Orthorhombic SrNi2P4 from first principles

The starting structure is Materials Project mp-1103788.

Method
VASP relaxed the atoms and the lattice in PBE, with PBE PAW potentials (P, Ni_pv, Sr_sv), a 520 eV cutoff, Gaussian smearing of 0.1 eV and 6×6×6 k-points along the computed cell's own vectors. The spins are collinear and spin–orbit coupling is left out, so no moment has an orbital part. An atom's moment is the part within a sphere round it, so the atoms' moments needn't add up to the cell's.

Computing times, on virtual CPUs of a shared Intel Xeon server
Method | k-points | Work | Runs | Total CPU time
PBE (VASP) | 6×6×6 | 1 cell of 14 atoms, relaxed | 6 | 5.2 h
A total includes any relaxation, mostly from another method's geometry, and further runs for band edges, spin states, other properties or references, whose cells and meshes can differ.

The PBE formation energy is against the pure elements, each relaxed by the same method, and has no fitted corrections. In a test on known compounds, such values lay typically 0.05 eV per atom from measured enthalpies, and over 0.18 in one case of ten. It doesn't show whether the crystal is stable against other compounds.

Structure
The crystal is orthorhombic (Fddd). Its 14-atom cell in fractional coordinates:
a, b, c = 5.21, 5.458, 9.853 Å; α, β, γ = 82.75°, 105.33°, 118.51°
P 0.19 0.6146 0.8868
P 0.6886 0.3854 0.1132
P 0.4246 0.6146 0.1132
P 0.6968 0.3854 0.8868
P 0.56 0.8854 0.6132
P 0.0614 0.1146 0.3868
P 0.3254 0.8854 0.3868
P 0.0532 0.1146 0.6132
Ni 0.3802 0 0.7605
Ni 0.6198 0 0.2395
Ni 0.3698 0.5 0.7395
Ni 0.1302 0.5 0.2605
Sr 0 0 0
Sr 0.75 0.5 0.5

Spin moments in μB, in the same order of atoms:
PBE: 0.00 0.00 0.00 0.00 0.00 0.00 0.00 0.00 0.00 0.00 0.00 0.00 0.00 0.00

Results
Property | Method and value
Net spin moment of the 14-atom cell | PBE gives 0.00 μB
Formation energy | PBE gives −0.663 eV/atom
Volume | PBE gives 16.96 Å³ per atom

In PBE the state given has no atom with a moment of 0.1 μB or more, and no gap or one of under 0.1 eV. Its spins started with sizes of 1.5 μB on Ni. The crystal was first relaxed from a start with parallel spins, and two other patterns of signs were then tried at that geometry. Both ended with much the same moments as the first. An order that wasn't tried may lie lower. The relaxation kept the symmetry of the atoms and their starting spins. Any distortions of under 0.02 Å were then averaged out.

Experiment
The measured lattice constant a is 5.193 Å at 90 K (quoted by Plokhikh et al., 2020), while PBE gives 5.210 Å. The measured lattice constant b is 9.56 Å at 90 K (quoted by Plokhikh et al., 2020), while PBE gives 9.592 Å. The measured lattice constant c is 18.958 Å at 90 K (quoted by Plokhikh et al., 2020), while PBE gives 19.004 Å.